Relaxed structures: Ni3Cu2Ga

A uniaxial stress strained Ni3Cu2Ga along [001]. Positive strain is tensile. Indices refer to the conventional cell of the ordered crystal (Cmmm). On the tetragonal axes of the simpler crystal in which Cu and Ga aren't told apart, [001] is of the type <001>. The atoms and the rest of the lattice relaxed, so that the only stress is the imposed one.

Ni3Cu2Ga (Cmmm), relaxed in PBEsol (VASP):
{"group": "Cmmm", "cell": {"a": 3.662, "b": 10.872, "c": 3.346}, "sites": [["Cu", "4j", 0, 0.1695, 0.5], ["Ga", "2c", 0, 0.5, 0.5], ["Ni", "2a", 0, 0, 0], ["Ni", "4i", 0, 0.3338, 0]]}

Ni3Cu2Ga (Cmmm), +1% uniaxial strain along [001], relaxed in r2SCAN (VASP):
{"group": "Cmmm", "cell": {"a": 3.668, "b": 10.874, "c": 3.372}, "sites": [["Cu", "4j", 0, 0.1695, 0.5], ["Ga", "2c", 0, 0.5, 0.5], ["Ni", "2a", 0, 0, 0], ["Ni", "4i", 0, 0.3341, 0]]}

Ni3Cu2Ga (Cmmm), +1% uniaxial strain along [001], relaxed in PBEsol (VASP):
{"group": "Cmmm", "cell": {"a": 3.647, "b": 10.822, "c": 3.38}, "sites": [["Cu", "4j", 0, 0.1695, 0.5], ["Ga", "2c", 0, 0.5, 0.5], ["Ni", "2a", 0, 0, 0], ["Ni", "4i", 0, 0.3337, 0]]}

Ni3Cu2Ga (Cmmm), +2% uniaxial strain along [001], relaxed in r2SCAN (VASP):
{"group": "Cmmm", "cell": {"a": 3.653, "b": 10.824, "c": 3.405}, "sites": [["Cu", "4j", 0, 0.1695, 0.5], ["Ga", "2c", 0, 0.5, 0.5], ["Ni", "2a", 0, 0, 0], ["Ni", "4i", 0, 0.334, 0]]}

Ni3Cu2Ga (Cmmm), +2% uniaxial strain along [001], relaxed in PBEsol (VASP):
{"group": "Cmmm", "cell": {"a": 3.632, "b": 10.774, "c": 3.413}, "sites": [["Cu", "4j", 0, 0.1694, 0.5], ["Ga", "2c", 0, 0.5, 0.5], ["Ni", "2a", 0, 0, 0], ["Ni", "4i", 0, 0.3337, 0]]}

Ni3Cu2Ga (Cmmm), +3% uniaxial strain along [001], relaxed in r2SCAN (VASP):
{"group": "Cmmm", "cell": {"a": 3.639, "b": 10.775, "c": 3.438}, "sites": [["Cu", "4j", 0, 0.1694, 0.5], ["Ga", "2c", 0, 0.5, 0.5], ["Ni", "2a", 0, 0, 0], ["Ni", "4i", 0, 0.3339, 0]]}

Ni3Cu2Ga (Cmmm), +3% uniaxial strain along [001], relaxed in PBEsol (VASP):
{"group": "Cmmm", "cell": {"a": 3.619, "b": 10.724, "c": 3.447}, "sites": [["Cu", "4j", 0, 0.1694, 0.5], ["Ga", "2c", 0, 0.5, 0.5], ["Ni", "2a", 0, 0, 0], ["Ni", "4i", 0, 0.3336, 0]]}

Ni3Cu2Ga (Cmmm), +3% uniaxial strain along [001], other dimensions held, relaxed in r2SCAN (VASP):
{"group": "Cmmm", "cell": {"a": 3.683, "b": 10.926, "c": 3.438}, "sites": [["Cu", "4j", 0, 0.1696, 0.5], ["Ga", "2c", 0, 0.5, 0.5], ["Ni", "2a", 0, 0, 0], ["Ni", "4i", 0, 0.3342, 0]]}

Ni3Cu2Ga (Cmmm), +3% uniaxial strain along [001], other dimensions held, relaxed in PBEsol (VASP):
{"group": "Cmmm", "cell": {"a": 3.662, "b": 10.872, "c": 3.447}, "sites": [["Cu", "4j", 0, 0.1696, 0.5], ["Ga", "2c", 0, 0.5, 0.5], ["Ni", "2a", 0, 0, 0], ["Ni", "4i", 0, 0.3338, 0]]}
